Cs2Cr2V2O9 (P1)

The starting structure is that of Cs2Al2As2O9 (P-1), with Al replaced by Cr, and As replaced by V.

VASP relaxed the atoms and the lattice in PBE+U, with PBE PAW potentials (O, V_pv, Cr_pv, Cs_sv), a 520 eV cutoff, Gaussian smearing of 0.05 eV, U = 3.25 eV on V d, U = 3.7 eV on Cr d and 5×3×3 k-points along the computed cell's own vectors. r2SCAN was run once at that geometry, with no U, from the same starting spins. Its potential for Cr has the 3p shell in the core. The spins are collinear and spin–orbit coupling is left out, so no moment has an orbital part. An atom's moment is the part within a sphere round it, so the atoms' moments needn't add up to the cell's. In a test, such moments on V to Ni lay typically 0.2 to 0.4 μB from measured ordered moments. In a test, a search of spin orders like the one below ended with antiparallel spins for three in four known antiferromagnets, and with parallel ones for seven in eight ferromagnets.

Computing times, on virtual CPUs of a shared Intel Xeon server
Method | k-points | Work | Runs | Total CPU time
PBE+U (VASP) | 5×3×3 | 1 cell of 15 atoms, relaxed | 26 | 9.7 h
r2SCAN (VASP) | 5×3×3 | 1 cell of 15 atoms, fixed geometry | 1 | 66 min
A total includes any relaxation, mostly from another method's geometry, and further runs for band edges, spin states, other properties or references, whose cells and meshes can differ.

The PBE+U formation energy is against the pure elements, each relaxed by the same method but with no U on V or Cr. It includes the fitted corrections of Wang et al. (2021) that the Materials Project uses: −0.687 eV for each O, −1.700 eV for each V and −1.999 eV for each Cr. In a test on known compounds, such values lay typically 0.05 eV per atom from measured enthalpies, and over 0.18 in one case of ten. It doesn't show whether the crystal is stable against other compounds.

The crystal is triclinic (P1). Its 15-atom cell in extended XYZ format, in Å:
15
Lattice="5.445 -0.2904 0.1003 -2.8796 7.6972 -0.3394 -2.3853 -1.9305 7.6723" pbc="T T T"
O -0.546 5.373 1.901
O 0.78 0.231 5.535
O 2.855 5.51 0.216
O -2.556 0.032 7.129
O 2.165 4.55 2.755
O -1.938 0.64 4.431
O -0.525 5.484 4.909
O 0.452 -0.081 2.615
O 0.088 2.812 3.699
V -2.241 5.924 1.749
V 2.406 -0.485 5.643
Cr 0.326 4.623 3.401
Cr -0.115 1.034 4.042
Cs -2.199 3.424 6.449
Cs 2.434 1.892 1.061

Spin moments in μB, in the same order of atoms:
PBE+U: −0.04 −0.02 −0.01 −0.01 −0.04 −0.03 −0.03 −0.02 −0.14 0.16 0.16 2.98 2.80 0.00 0.00
r2SCAN: −0.02 −0.01 0.00 −0.01 −0.04 −0.02 −0.02 −0.01 −0.12 0.21 0.20 2.89 2.68 0.00 0.00

Net spin moment of the 15-atom cell: PBE+U gives 6.00 μB, r2SCAN gives 5.99 μB
Formation energy: PBE+U gives −2.240 eV/atom
Volume: PBE+U gives 20.92 Å³ per atom

In PBE+U the state given has parallel spins, and a gap at the computed k-points. Its spins started with sizes of 3 μB on V and 4 μB on Cr. The crystal was first relaxed from a start with parallel spins, and one other pattern of signs was then tried at that geometry. The first state was taken further. The other had antiparallel spins that cancel, and lay 30 meV per atom of Cr above it. An order that wasn't tried may lie lower. While the symmetry was kept, the lowest of these states had partly filled d levels and no gap. So it was relaxed again with no symmetry, which lets the d orbitals fill otherwise. That lowered it by 15 meV per atom, and gave the structure and values here. The orders weren't compared again. Any distortions of under 0.02 Å were then averaged out. The crystal started in the space group P-1 and ended in P1. That change may belong to this one state at 0 K, and need not be seen in a sample.